Relaxed structures: Cd2ZnS2Te

In Cd2ZnS2Te, a fraction x of the S atoms was replaced by Se. Every composition used one cell of 12 atoms with 4 of these sites, and the atoms and the lattice relaxed.

Cd2ZnS2Te (Cm), relaxed in PBEsol (VASP):
{"group": "Cm", "cell": {"a": 7.171, "b": 4.15, "c": 10.392, "beta": 90.07}, "sites": [["Cd", "2a", 0.1666, 0.5, 0.3421], ["Cd", "2a", 0.4996, 0.5, 0.0214], ["S", "2a", 0.0001, 0, 0.2613], ["S", "2a", 0.1668, 0.5, 0.5858], ["Te", "2a", 0.3333, 0, 0.8957], ["Zn", "2a", 0.3336, 0, 0.6436]]}

Cd2ZnSe2Te (Cm), relaxed in PBEsol (VASP):
{"group": "Cm", "cell": {"a": 7.417, "b": 4.289, "c": 10.627, "beta": 90.04}, "sites": [["Cd", "2a", 0.3332, 0, 0.6582], ["Cd", "2a", 0.5, 0.5, 0.9896], ["Se", "2a", 0.3335, 0, 0.4098], ["Se", "2a", 0.4998, 0.5, 0.7438], ["Te", "2a", 0.1665, 0.5, 0.101], ["Zn", "2a", 0.167, 0.5, 0.3477]]}
